Relaxed structures: CaCu2Ga

In CaCu2Ga, every Cu atom was replaced by Li or Zn. Each began in the structure of CaCu2Ga, and the atoms and the lattice relaxed within its symmetry.

CaCu2Ga (R-3m), relaxed in optB86b-vdW (VASP):
{"group": "R-3m", "cell": {"a": 4.213, "c": 14.582}, "sites": [["Ca", "3a", 0, 0, 0], ["Cu", "6c", 0, 0, 0.196], ["Ga", "3b", 0, 0, 0.5]]}

CaCu2Ga (R-3m), relaxed in TM (VASP):
{"group": "R-3m", "cell": {"a": 4.186, "c": 14.647}, "sites": [["Ca", "3a", 0, 0, 0], ["Cu", "6c", 0, 0, 0.1932], ["Ga", "3b", 0, 0, 0.5]]}

CaLi2Ga (Fm-3m), relaxed in PBEsol (our DFT code):
{"group": "Fm-3m", "cell": {"a": 6.757}, "sites": [["Ca", "4a", 0, 0, 0], ["Ga", "4b", 0, 0, 0.5], ["Li", "8c", 0.25, 0.25, 0.25]]}

CaLi2Ga (Fm-3m), relaxed in optB86b-vdW (VASP):
{"group": "Fm-3m", "cell": {"a": 6.79}, "sites": [["Ca", "4a", 0, 0, 0], ["Ga", "4b", 0, 0, 0.5], ["Li", "8c", 0.25, 0.25, 0.25]]}

CaLi2Ga (started in Fm-3m), relaxed in TM (VASP):
{"group": "R-3m", "cell": {"a": 4.764, "c": 11.657}, "sites": [["Ca", "3a", 0, 0, 0], ["Ga", "3b", 0, 0, 0.5], ["Li", "6c", 0, 0, 0.2502]]}

CaLi2Ga (Fm-3m), relaxed in HSE06 (our DFT code):
{"group": "Fm-3m", "cell": {"a": 6.851}, "sites": [["Ca", "4a", 0, 0, 0], ["Ga", "4b", 0, 0, 0.5], ["Li", "8c", 0.25, 0.25, 0.25]]}

CaZn2Ga (R-3m), relaxed in PBEsol (our DFT code):
{"group": "R-3m", "cell": {"a": 4.253, "c": 15.411}, "sites": [["Ca", "3a", 0, 0, 0], ["Ga", "3b", 0, 0, 0.5], ["Zn", "6c", 0, 0, 0.2092]]}

CaZn2Ga (R-3m), relaxed in optB86b-vdW (VASP):
{"group": "R-3m", "cell": {"a": 4.304, "c": 15.324}, "sites": [["Ca", "3a", 0, 0, 0], ["Ga", "3b", 0, 0, 0.5], ["Zn", "6c", 0, 0, 0.2125]]}

CaZn2Ga (R-3m), relaxed in TM (VASP):
{"group": "R-3m", "cell": {"a": 4.245, "c": 15.392}, "sites": [["Ca", "3a", 0, 0, 0], ["Ga", "3b", 0, 0, 0.5], ["Zn", "6c", 0, 0, 0.2079]]}

CaZn2Ga (R-3m), relaxed in HSE06 (our DFT code):
{"group": "R-3m", "cell": {"a": 4.303, "c": 16.118}, "sites": [["Ca", "3a", 0, 0, 0], ["Ga", "3b", 0, 0, 0.5], ["Zn", "6c", 0, 0, 0.2097]]}

CaZn2Ga (R-3m), held on the lattice of CaCu2Ga, relaxed in r2SCAN (our DFT code):
{"group": "R-3m", "cell": {"a": 4.198, "c": 14.88}, "sites": [["Ca", "3a", 0, 0, 0], ["Ga", "3b", 0, 0, 0.5], ["Zn", "6c", 0, 0, 0.2104]]}

CaZn2Ga (R-3m), held on the lattice of CaCu2Ga, relaxed in PBEsol (our DFT code):
{"group": "R-3m", "cell": {"a": 4.179, "c": 14.678}, "sites": [["Ca", "3a", 0, 0, 0], ["Ga", "3b", 0, 0, 0.5], ["Zn", "6c", 0, 0, 0.2119]]}

CaZn2Ga (R-3m), held on the lattice of CaCu2Ga, relaxed in optB86b-vdW (VASP):
{"group": "R-3m", "cell": {"a": 4.213, "c": 14.584}, "sites": [["Ca", "3a", 0, 0, 0], ["Ga", "3b", 0, 0, 0.5], ["Zn", "6c", 0, 0, 0.215]]}

CaZn2Ga (R-3m), held on the lattice of CaCu2Ga, relaxed in TM (VASP):
{"group": "R-3m", "cell": {"a": 4.185, "c": 14.595}, "sites": [["Ca", "3a", 0, 0, 0], ["Ga", "3b", 0, 0, 0.5], ["Zn", "6c", 0, 0, 0.2104]]}

CaZn2Ga (R-3m), held on the lattice of CaCu2Ga, relaxed in HSE06 (our DFT code):
{"group": "R-3m", "cell": {"a": 4.254, "c": 14.94}, "sites": [["Ca", "3a", 0, 0, 0], ["Ga", "3b", 0, 0, 0.5], ["Zn", "6c", 0, 0, 0.2119]]}
